Relaxed structures: Hf2Zr2CN3

One point defect at a time was put into Hf2Zr2CN3: N vacancy (site 1 of 3); Hf vacancy (next to 2 C and 4 N). The perfect cell has 32 atoms. Its lattice was held, and the atoms relaxed.

A neutral N vacancy (site 1 of 3) in Hf2Zr2CN3 (Imm2), 32-atom cell, relaxed in PBEsol (VASP):
31
Lattice="4.5499 4.5476 0 -4.5499 4.5476 0 0 -4.5476 9.1245" pbc="T T T"
Zr 0 0 0.026
N -2.268 4.548 0.043
N 2.268 4.548 0.043
Zr 0 4.548 0.065
N -2.275 2.274 2.247
N 2.275 2.274 2.247
N 0 0 2.319
Zr 0 2.274 2.259
Hf -2.272 4.548 2.308
N 0 4.548 2.292
Hf 2.272 4.548 2.308
Zr 0 6.822 2.259
Hf 0 0 4.495
C -2.285 4.548 4.538
Hf 0 4.548 4.54
C 2.285 4.548 4.538
N 0 -2.272 4.581
Zr -2.275 2.274 4.591
N 0 2.272 4.581
Zr 2.275 2.274 4.591
Zr -2.319 0 6.825
Zr 2.319 0 6.825
N 0 4.548 6.817
Hf 0 -2.357 6.856
N -2.275 2.274 6.871
N 2.275 2.274 6.871
Hf 0 2.357 6.856
C 0 -2.269 9.097
Hf -2.275 2.274 9.099
C 0 2.269 9.097
Hf 2.275 2.274 9.099

A neutral Hf vacancy (next to 2 C and 4 N) in Hf2Zr2CN3 (Imm2), 32-atom cell, relaxed in PBEsol (VASP):
31
Lattice="4.5499 4.5476 0 -4.5499 4.5476 0 0 -4.5476 9.1245" pbc="T T T"
Hf -2.275 2.274 0.005
Hf 2.275 2.274 0.005
N -2.275 4.548 0.031
N 2.275 4.548 0.031
Zr 0 4.548 0.06
N 0 0 2.177
Zr 0 2.217 2.338
N -2.275 2.274 2.255
N 2.275 2.274 2.255
N 0 4.548 2.314
Zr 0 6.878 2.338
Hf -2.319 4.548 2.351
Hf 2.319 4.548 2.351
C -2.226 4.548 4.546
C 2.226 4.548 4.546
Zr -2.275 2.274 4.558
Zr 2.275 2.274 4.558
N 0 2.369 4.597
Hf 0 4.548 4.558
N 0 6.726 4.597
Hf 0 -2.213 6.787
Zr -2.236 0 6.767
Zr 2.236 0 6.767
Hf 0 2.213 6.787
N 0 4.548 6.799
N 0 0 6.941
N -2.275 2.274 6.859
N 2.275 2.274 6.859
C 0 -2.274 9.102
C 0 2.274 9.102
Zr 0 4.548 9.064
